Crystal record: TaIrAu (Imm2)

The starting structure is a calculated one from the Alexandria database (agm003158926).

Method
Our DFT code relaxed the cell in r2SCAN, with our DFT code's soft PAW datasets, plane waves to 500 eV, Gaussian smearing of 0.1 eV. A copy was also relaxed with the hybrid HSE06 (our DFT code).

Computing times, on virtual CPUs of a shared AMD EPYC server
Method | k-points | One run
r2SCAN (our DFT code) | 12×12×12 | 1.7 min on 1 CPU
r2SCAN (VASP) | 12×12×12 | not given
r2SCAN+rVV10 (VASP) | 12×12×12 | not given
HSE06 (our DFT code) | 10×10×10 | 73 s on 4 CPUs
One run is the wall time to compute the 3-atom cell from scratch, at fixed geometry with those k-points, plus any analysis of its bands, orbitals and charges, which differs between methods.

The plasma energy is the unscreened one, from the bands' slopes on the Fermi surface, which was sampled on a fine grid of its own, and not on the k-mesh. It is not the plasmon's energy, which is shifted by transitions between bands. Among metals that have been measured, Drude fits to optical data mostly come within 10% of such values for simple and noble metals. They are up to about 40% lower for transition metals and their compounds, and lower still for strongly correlated ones. The mean over directions is a root mean square. Spin-orbit coupling can matter with Au, Ir and Ta: in tests on metals with 5d elements, it lowered the plasma energy by 5% typically and 17% at most. The product ρλ of resistivity and mean free path follows from the Fermi surface alone, which was sampled on a fine grid of its own, and not on the k-mesh. It assumes one mean free path λ for all electrons, and gives neither ρ nor λ by itself. The smaller it is, the less resistivity a thin film's or wire's surfaces add. As a guide to real films it is rough: among metals that have been measured, fits to resistivity against thickness match it for some, and are larger for most, at times tenfold. The mean over directions is a harmonic one. Spin-orbit coupling can matter with Au, Ir and Ta: in tests on W and Pt, it raised ρλ by 10 to 25%. HSE06 tends to make a metal's bands too wide and its moments too large, so a GGA is often nearer to measurement.

Properties
Method | Formation energy (eV/atom) | Volume per atom (Å³) | Drude plasma energy (mean over directions), in eV | Resistivity times mean free path, ρλ (mean over directions), in 10⁻¹⁶ Ω m²
r2SCAN | −0.368 | 16.21 | 4.58 | 13.4
HSE06 | −0.413 | 16.13 | n/a | n/a

It has no band gap in r2SCAN, and the states at the Fermi level are mainly Ta d and Ir d. It has none in HSE06 either.

Stability
At 0 K, r2SCAN finds no imaginary vibration at the zone centre.

Structure
data_TaIrAu
_symmetry_space_group_name_H-M 'Imm2'
_symmetry_Int_Tables_number 44
_cell_length_a 2.951
_cell_length_b 3.821
_cell_length_c 8.625
_cell_angle_alpha 90
_cell_angle_beta 90
_cell_angle_gamma 90
loop_
_atom_site_label
_atom_site_fract_x
_atom_site_fract_y
_atom_site_fract_z
Ta1 0 0 0.9995
Ir1 0 0 0.6502
Au1 0 0 0.3251